Relaxed structures: W2SiN

In W2SiN, a fraction x of the N atoms was replaced by C. Every composition used one cell of 12 atoms with 3 of these sites, and the atoms and the lattice relaxed.

W2SiN (P2), relaxed in r2SCAN (our DFT code):
{"group": "P2", "cell": {"a": 2.773, "b": 6.178, "c": 2.999, "beta": 90.03}, "sites": [["N", "1b", 0, 0.5014, 0.5], ["Si", "1a", 0, 0.9806, 0], ["W", "1c", 0.5, 0.6205, 0], ["W", "1d", 0.5, 0.2308, 0.5]]}

W2SiN (P2), relaxed in PBEsol (our DFT code):
{"group": "P2", "cell": {"a": 2.774, "b": 6.164, "c": 2.968, "beta": 90.03}, "sites": [["N", "1b", 0, 0.5011, 0.5], ["Si", "1a", 0, 0.9791, 0], ["W", "1c", 0.5, 0.6206, 0], ["W", "1d", 0.5, 0.2325, 0.5]]}

W2SiN (started in P2), relaxed in r2SCAN-L (VASP):
{"group": "Pmm2", "cell": {"a": 2.812, "b": 3.011, "c": 6.137}, "sites": [["N", "1b", 0, 0.5, 0.5012], ["Si", "1a", 0, 0, 0.9817], ["W", "1c", 0.5, 0, 0.6218], ["W", "1d", 0.5, 0.5, 0.2286]]}

W2SiN (P2), relaxed in HSE06 (our DFT code):
{"group": "P2", "cell": {"a": 2.739, "b": 6.235, "c": 2.978, "beta": 90.03}, "sites": [["N", "1b", 0, 0.5007, 0.5], ["Si", "1a", 0, 0.9796, 0], ["W", "1c", 0.5, 0.6198, 0], ["W", "1d", 0.5, 0.2332, 0.5]]}

W6Si3CN2 (P2), relaxed in PBEsol (our DFT code):
{"group": "P2", "cell": {"a": 4.087, "b": 6.12, "c": 6.342, "beta": 105.2}, "sites": [["C", "1d", 0.5, 0.4977, 0.5], ["N", "2e", 0.1672, 0.4989, 0.833], ["Si", "1c", 0.5, 0.0214, 0], ["Si", "2e", 0.1671, 0.0214, 0.3322], ["W", "1a", 0, 0.7691, 0], ["W", "1b", 0, 0.3777, 0.5], ["W", "2e", 0.3332, 0.3793, 0.1672], ["W", "2e", 0.3338, 0.7675, 0.6655]]}

W6Si3CN2 (P2), relaxed in r2SCAN-L (VASP):
{"group": "P2", "cell": {"a": 4.157, "b": 6.047, "c": 6.449, "beta": 105.12}, "sites": [["C", "1d", 0.5, 0.4975, 0.5], ["N", "2e", 0.1673, 0.4991, 0.8331], ["Si", "1c", 0.5, 0.0176, 0], ["Si", "2e", 0.1665, 0.0177, 0.3319], ["W", "1a", 0, 0.7744, 0], ["W", "1b", 0, 0.3761, 0.5], ["W", "2e", 0.3334, 0.3775, 0.1677], ["W", "2e", 0.3342, 0.7729, 0.665]]}

W6Si3CN2 (P2), relaxed in HSE06 (our DFT code):
{"group": "P2", "cell": {"a": 4.081, "b": 6.166, "c": 6.296, "beta": 104.18}, "sites": [["C", "1d", 0.5, 0.4963, 0.5], ["N", "2e", 0.167, 0.4988, 0.8333], ["Si", "1c", 0.5, 0.0205, 0], ["Si", "2e", 0.1663, 0.0208, 0.3326], ["W", "1a", 0, 0.7695, 0], ["W", "1b", 0, 0.3794, 0.5], ["W", "2e", 0.3334, 0.381, 0.1674], ["W", "2e", 0.3352, 0.7666, 0.6652]]}

W6Si3C2N (P2), relaxed in PBEsol (our DFT code):
{"group": "P2", "cell": {"a": 4.093, "b": 6.116, "c": 6.393, "beta": 106.1}, "sites": [["C", "2e", 0.3335, 0.4995, 0.1654], ["N", "1b", 0, 0.5004, 0.5], ["Si", "1a", 0, 0.0226, 0], ["Si", "2e", 0.333, 0.0225, 0.6649], ["W", "1c", 0.5, 0.7668, 0], ["W", "1d", 0.5, 0.3789, 0.5], ["W", "2e", 0.1656, 0.3768, 0.8329], ["W", "2e", 0.1681, 0.767, 0.3318]]}

W6Si3C2N (P2), relaxed in HSE06 (our DFT code):
{"group": "P2", "cell": {"a": 4.097, "b": 6.145, "c": 6.339, "beta": 104.57}, "sites": [["C", "2e", 0.3338, 0.4976, 0.1658], ["N", "1b", 0, 0.4998, 0.5], ["Si", "1a", 0, 0.0221, 0], ["Si", "2e", 0.3325, 0.0217, 0.6652], ["W", "1c", 0.5, 0.7666, 0], ["W", "1d", 0.5, 0.3807, 0.5], ["W", "2e", 0.1656, 0.3788, 0.8331], ["W", "2e", 0.1688, 0.7674, 0.3317]]}

W2SiC (Pmm2), relaxed in r2SCAN (our DFT code):
{"group": "Pmm2", "cell": {"a": 2.836, "b": 2.998, "c": 6.153}, "sites": [["C", "1b", 0, 0.5, 0.5], ["Si", "1a", 0, 0, 0.9775], ["W", "1c", 0.5, 0, 0.6223], ["W", "1d", 0.5, 0.5, 0.2335]]}

W2SiC (Pmm2), relaxed in PBEsol (our DFT code):
{"group": "Pmm2", "cell": {"a": 2.836, "b": 2.968, "c": 6.132}, "sites": [["C", "1b", 0, 0.5, 0.4999], ["Si", "1a", 0, 0, 0.9764], ["W", "1c", 0.5, 0, 0.6231], ["W", "1d", 0.5, 0.5, 0.2339]]}

W2SiC (Pmm2), relaxed in r2SCAN-L (VASP) (doubtful: it relaxed to a cell whose proportions differ from the given one's by over 8%):
{"group": "Pmm2", "cell": {"a": 2.946, "b": 3.08, "c": 5.764}, "sites": [["C", "1b", 0, 0.5, 0.5009], ["Si", "1a", 0, 0, 0.988], ["W", "1c", 0.5, 0, 0.6293], ["W", "1d", 0.5, 0.5, 0.2151]]}

W2SiC (Pmm2), relaxed in HSE06 (our DFT code):
{"group": "Pmm2", "cell": {"a": 2.818, "b": 2.979, "c": 6.173}, "sites": [["C", "1b", 0, 0.5, 0.4999], ["Si", "1a", 0, 0, 0.9763], ["W", "1c", 0.5, 0, 0.6214], ["W", "1d", 0.5, 0.5, 0.2357]]}
